Relaxed structures: GeSi2C2Sn

One point defect at a time was put into GeSi2C2Sn: C vacancy (next to 3 Si and 1 Sn); Ge vacancy; Sn-on-Ge antisite. The perfect cell has 36 atoms. Its lattice was held, and the atoms relaxed.

GeSi2C2Sn (Cm), relaxed in r2SCAN (VASP):
{"group": "Cm", "cell": {"a": 11.434, "b": 3.481, "c": 5.036, "beta": 114.57}, "sites": [["C", "2a", 0.1686, 0.5, 0.6211], ["C", "2a", 0.3419, 0, 0.3666], ["Ge", "2a", 0.4867, 0.5, 0.0037], ["Si", "2a", 0.3154, 0.5, 0.5388], ["Si", "2a", 0.4994, 0, 0.3139], ["Sn", "2a", 0.188, 0, 0.9059]]}

GeSi2C2Sn (Cm), relaxed in LDA (CP2K):
{"group": "Cm", "cell": {"a": 11.295, "b": 3.409, "c": 4.996, "beta": 114.53}, "sites": [["C", "2a", 0.1688, 0.5, 0.6239], ["C", "2a", 0.341, 0, 0.3645], ["Ge", "2a", 0.4872, 0.5, 0.0014], ["Si", "2a", 0.3151, 0.5, 0.5368], ["Si", "2a", 0.4998, 0, 0.3167], ["Sn", "2a", 0.1881, 0, 0.9067]]}

A neutral C vacancy (next to 3 Si and 1 Sn) in GeSi2C2Sn (Cm), 36-atom cell, relaxed in r2SCAN (VASP):
35
Lattice="-3.6308 -5.2219 -4.5737 3.6308 -5.2219 4.5737 -4.1723 0 9.1677" pbc="T T T"
C -3.015 -6.955 -1.756
C -3.015 -3.488 -1.756
Sn -3.305 -5.222 -0.277
Ge -0.254 -6.825 0.063
Ge -0.254 -3.619 0.063
Si -0.645 -8.717 1.439
Si -0.645 -1.727 1.439
C -2.537 -8.805 1.665
C -2.537 -1.639 1.665
Si -0.943 -5.222 1.817
Si -3.182 -7.129 2.387
Si -3.182 -3.314 2.387
C 0.676 -5.222 2.883
Sn 0.285 -6.979 4.143
Sn -5.361 -5.222 4.105
Sn 0.285 -3.465 4.143
Ge -2.242 -6.975 4.546
Ge 3.569 -5.222 4.541
Ge -2.242 -3.469 4.546
Si -2.759 -8.703 6.024
Si -2.75 -5.222 6
Si -2.759 -1.741 6.024
C -4.652 -5.222 6.242
C -4.662 -8.691 6.269
C -4.662 -1.753 6.269
Si -5.343 -6.941 7.047
Si 0.406 -5.222 7.045
Si -5.343 -3.503 7.047
C -1.428 -8.666 7.393
C -1.455 -5.222 7.401
C -1.428 -1.778 7.393
Sn -1.872 -6.944 8.736
Sn -1.872 -3.499 8.736
Ge 1.404 -5.222 9.158
Si -1.675 -5.222 11.631

A neutral C vacancy (next to 3 Si and 1 Sn) in GeSi2C2Sn (Cm), 36-atom cell, relaxed in PBEsol (VASP):
35
Lattice="-3.6134 -5.1463 -4.6011 3.6134 -5.1463 4.6011 -4.1715 0 9.2377" pbc="T T T"
Sn -3.249 -5.146 -0.353
Ge -0.241 -6.637 0.042
Ge -0.241 -3.656 0.042
Si -0.635 -8.559 1.431
Si -0.635 -1.734 1.431
C -2.518 -8.66 1.673
C -2.518 -1.632 1.673
Si -1.22 -5.146 1.869
Si -3.114 -7 2.441
Si -3.114 -3.293 2.441
C 0.618 -8.571 2.808
C 0.618 -1.722 2.808
C -5.004 -6.87 2.855
C 0.543 -5.146 2.883
C -5.004 -3.423 2.855
Sn 0.28 -6.887 4.18
Sn -5.342 -5.146 4.163
Sn 0.28 -3.406 4.18
Ge 3.523 -5.146 4.528
Ge -2.237 -6.911 4.627
Ge -2.237 -3.382 4.627
Si -2.752 -8.613 6.122
Si -2.745 -5.146 6.073
Si -2.752 -1.679 6.122
C -4.664 -8.582 6.33
C -4.652 -5.146 6.282
C -4.664 -1.711 6.33
Si -5.324 -6.845 7.084
Si 0.411 -5.146 7.075
Si -5.324 -3.448 7.084
C -1.443 -5.146 7.46
Sn -1.837 -6.854 8.802
Sn -1.837 -3.438 8.802
Ge 1.42 -5.146 9.196
Si -1.774 -5.146 11.689

A neutral Ge vacancy in GeSi2C2Sn (Cm), 36-atom cell, relaxed in r2SCAN (VASP):
35
Lattice="-3.6308 -5.2219 -4.5737 3.6308 -5.2219 4.5737 -4.1723 0 9.1677" pbc="T T T"
C -2.993 -6.921 -1.721
C -2.993 -3.522 -1.721
Sn -3.316 -5.222 -0.356
Ge -0.171 -7.182 0.075
Ge -0.171 -3.262 0.075
Si -0.571 -5.222 1.436
Si -0.693 -9.098 1.498
Si -0.693 -1.346 1.498
C -2.59 -8.75 1.686
C -2.496 -5.222 1.723
C -2.59 -1.694 1.686
Si -3.223 -6.955 2.481
Si -3.223 -3.489 2.481
C -5.072 -6.942 2.833
C -5.072 -3.502 2.833
C 0.796 -5.222 2.867
Sn 0.279 -6.968 4.13
Sn -5.848 -5.222 4.079
Sn 0.279 -3.475 4.13
Ge -2.232 -6.943 4.584
Ge -2.232 -3.501 4.584
Si -2.708 -8.689 5.998
Si -2.813 -5.222 6.009
Si -2.708 -1.754 5.998
C -4.617 -8.697 6.261
C -4.718 -5.222 6.275
C -4.617 -1.746 6.261
Si 0.322 -5.222 7.043
Si -5.316 -6.944 7.075
Si -5.316 -3.5 7.075
C -1.527 -5.222 7.44
Sn -1.848 -6.997 8.713
Sn -1.848 -3.447 8.713
Ge 1.398 -5.222 9.15
Si -1.561 -5.222 11.525

A neutral Ge vacancy in GeSi2C2Sn (Cm), 36-atom cell, relaxed in PBEsol (VASP):
35
Lattice="-3.6134 -5.1463 -4.6011 3.6134 -5.1463 4.6011 -4.1715 0 9.2377" pbc="T T T"
C -2.98 -6.824 -1.732
C -2.98 -3.469 -1.732
Sn -3.276 -5.146 -0.353
Ge -0.175 -7.093 0.069
Ge -0.175 -3.2 0.069
Si -0.688 -8.983 1.515
Si -0.562 -5.146 1.457
Si -0.688 -1.31 1.515
C -2.589 -8.614 1.697
C -2.49 -5.146 1.735
C -2.589 -1.678 1.697
Si -3.222 -6.852 2.478
Si -3.222 -3.441 2.478
C -5.066 -6.832 2.856
C 0.787 -5.146 2.889
C -5.066 -3.46 2.856
Sn -5.885 -5.146 4.134
Sn 0.289 -6.869 4.162
Sn 0.289 -3.424 4.162
Ge -2.228 -6.837 4.593
Ge -2.228 -3.456 4.593
Si -2.719 -8.561 6.07
Si -2.821 -5.146 6.093
Si -2.719 -1.731 6.07
C -4.62 -8.562 6.305
C -4.709 -5.146 6.344
C -4.62 -1.731 6.305
Si -5.303 -6.847 7.122
Si 0.308 -5.146 7.072
Si -5.303 -3.445 7.122
C -1.532 -5.146 7.501
Sn -1.845 -6.904 8.793
Sn -1.845 -3.389 8.793
Ge 1.393 -5.146 9.184
Si -1.558 -5.146 11.635

A neutral Ge vacancy in GeSi2C2Sn (Cm), 36-atom cell, relaxed in LDA (CP2K):
35
Lattice="-3.5843 -5.1134 -4.5363 3.5843 -5.1134 4.5363 -4.1268 0 9.0989" pbc="T T T"
C -2.958 -6.779 -1.694
C -2.958 -3.448 -1.694
Sn -3.265 -5.113 -0.35
Ge -0.161 -7.038 0.066
Ge -0.161 -3.189 0.066
Si -0.556 -5.113 1.434
Si -0.679 -8.919 1.487
Si -0.679 -1.308 1.487
C -2.566 -8.561 1.663
C -2.471 -5.113 1.699
C -2.566 -1.666 1.663
Si -3.189 -6.809 2.446
Si -3.189 -3.418 2.446
C -5.021 -6.798 2.819
C -5.021 -3.428 2.819
C 0.782 -5.113 2.861
Sn 0.278 -6.823 4.098
Sn -5.806 -5.113 4.052
Sn 0.278 -3.404 4.098
Ge -2.193 -6.793 4.528
Ge -2.193 -3.434 4.528
Si -2.688 -8.503 5.97
Si -2.787 -5.113 5.991
Si -2.688 -1.724 5.97
C -4.575 -8.506 6.2
C -4.666 -5.113 6.235
C -4.575 -1.721 6.2
Si -5.252 -6.803 7.015
Si 0.311 -5.113 6.975
Si -5.252 -3.423 7.015
C -1.515 -5.113 7.4
Sn -1.834 -6.855 8.66
Sn -1.834 -3.372 8.66
Ge 1.393 -5.113 9.061
Si -1.529 -5.113 11.472

A neutral Sn-on-Ge antisite in GeSi2C2Sn (Cm), 36-atom cell, relaxed in r2SCAN (VASP):
36
Lattice="-3.6308 -5.2219 -4.5737 3.6308 -5.2219 4.5737 -4.1723 0 9.1677" pbc="T T T"
C -2.993 -6.98 -1.69
C -2.993 -3.464 -1.69
Sn -3.376 -5.222 -0.414
Ge -0.163 -6.965 0.013
Ge -0.163 -3.479 0.013
Si -0.687 -5.222 1.429
Si -0.686 -8.637 1.528
Si -0.686 -1.807 1.528
C -2.588 -8.697 1.714
C -2.582 -5.222 1.683
C -2.588 -1.747 1.714
Si -3.236 -6.968 2.469
Si -3.236 -3.476 2.469
C -5.077 -6.967 2.827
C 0.604 -5.222 2.821
C -5.077 -3.477 2.827
Sn -5.321 -5.222 4.139
Sn 0.267 -6.946 4.172
Sn 0.267 -3.498 4.172
Ge -2.245 -6.958 4.601
Sn 3.511 -5.222 4.565
Ge -2.245 -3.485 4.601
Si -2.752 -8.706 6.009
Si -2.736 -5.222 6.033
Si -2.752 -1.738 6.009
C -4.671 -8.692 6.226
C -4.671 -1.752 6.226
C -4.64 -5.222 6.288
Si -5.324 -6.972 7.051
Si 0.395 -5.222 7.064
Si -5.324 -3.472 7.051
C -1.452 -5.222 7.432
Sn -1.83 -6.977 8.708
Sn -1.83 -3.467 8.708
Ge 1.382 -5.222 9.174
Si -1.735 -5.222 11.523

A neutral Sn-on-Ge antisite in GeSi2C2Sn (Cm), 36-atom cell, relaxed in PBEsol (VASP):
36
Lattice="-3.6134 -5.1463 -4.6011 3.6134 -5.1463 4.6011 -4.1715 0 9.2377" pbc="T T T"
C -2.983 -6.877 -1.696
C -2.983 -3.415 -1.696
Sn -3.354 -5.146 -0.403
Ge -0.163 -6.872 -0.003
Ge -0.163 -3.421 -0.003
Si -0.691 -5.146 1.458
Si -0.692 -8.512 1.564
Si -0.692 -1.78 1.564
C -2.59 -8.575 1.73
C -2.584 -5.146 1.697
C -2.59 -1.718 1.73
Si -3.228 -6.864 2.478
Si -3.228 -3.428 2.478
C 0.598 -5.146 2.837
C -5.067 -6.866 2.852
C -5.067 -3.427 2.852
Sn 0.276 -6.842 4.208
Sn -5.285 -5.146 4.185
Sn 0.276 -3.451 4.208
Ge -2.246 -6.851 4.621
Sn 3.498 -5.146 4.573
Ge -2.246 -3.441 4.621
Si -2.757 -8.579 6.072
Si -2.742 -5.146 6.102
Si -2.757 -1.714 6.072
C -4.672 -8.566 6.277
C -4.643 -5.146 6.346
C -4.672 -1.726 6.277
Si -5.319 -6.871 7.094
Si 0.384 -5.146 7.101
Si -5.319 -3.421 7.094
C -1.459 -5.146 7.489
Sn -1.821 -6.877 8.779
Sn -1.821 -3.416 8.779
Ge 1.362 -5.146 9.22
Si -1.747 -5.146 11.591

A neutral Sn-on-Ge antisite in GeSi2C2Sn (Cm), 36-atom cell, relaxed in LDA (CP2K):
36
Lattice="-3.5843 -5.1134 -4.5363 3.5843 -5.1134 4.5363 -4.1268 0 9.0989" pbc="T T T"
C -2.959 -6.834 -1.664
C -2.959 -3.393 -1.664
Sn -3.334 -5.113 -0.406
Ge -0.149 -6.824 0.001
Ge -0.149 -3.403 0.001
Si -0.679 -5.113 1.433
Si -0.681 -8.46 1.528
Si -0.681 -1.767 1.528
C -2.564 -8.519 1.691
C -2.558 -5.113 1.66
C -2.564 -1.708 1.691
Si -3.197 -6.82 2.445
Si -3.197 -3.407 2.445
C -5.021 -6.821 2.822
C 0.595 -5.113 2.811
C -5.021 -3.405 2.822
Sn 0.26 -6.802 4.142
Sn -5.27 -5.113 4.114
Sn 0.26 -3.425 4.142
Sn 3.475 -5.113 4.518
Ge -2.21 -6.809 4.558
Ge -2.21 -3.418 4.558
Si -2.722 -8.524 5.972
Si -2.708 -5.113 6.001
Si -2.722 -1.703 5.972
C -4.624 -8.513 6.172
C -4.596 -5.113 6.232
C -4.624 -1.714 6.172
Si -5.263 -6.827 6.988
Si 0.388 -5.113 7.004
Si -5.263 -3.4 6.988
C -1.442 -5.113 7.39
Sn -1.811 -6.832 8.645
Sn -1.811 -3.395 8.645
Ge 1.373 -5.113 9.094
Si -1.718 -5.113 11.431
